Relaxed structures: GaP

Films of GaP with (0001) faces were cut to different thicknesses. Each has the bulk's composition, and bare surfaces. The in-plane lattice was held at the bulk's, and all atoms relaxed.

The (0001) surface of GaP (R-3m), 6.3 Å film, relaxed in LDA (VASP):
4
Lattice="3.7978 0 0 -1.8989 3.289 0 0 0 16.8781" pbc="T T F"
Ga 0 2.193 6.054
P 1.899 1.096 6.453
P 1.899 1.096 10.425
Ga 0 0 10.824

The (0001) surface of GaP (R-3m), 12.6 Å film, relaxed in LDA (VASP):
8
Lattice="3.7978 0 0 -1.8989 3.289 0 0 0 23.1766" pbc="T T F"
Ga 0 2.193 6.477
P 1.899 1.096 7.289
P 1.899 1.096 9.551
Ga 0 0 10.368
Ga 0 0 12.808
P 0 2.193 13.625
P 0 2.193 15.888
Ga 1.899 1.096 16.7

The (0001) surface of GaP (R-3m), 18.9 Å film, relaxed in LDA (VASP):
12
Lattice="3.7978 0 0 -1.8989 3.289 0 0 0 29.4751" pbc="T T F"
Ga 0 2.193 6.457
P 1.899 1.096 7.285
P 1.899 1.096 9.537
Ga 0 0 10.362
Ga 0 0 12.794
P 0 2.193 13.632
P 0 2.193 15.843
Ga 1.899 1.096 16.681
Ga 1.899 1.096 19.113
P 0 0 19.938
P 0 0 22.19
Ga 0 2.193 23.018
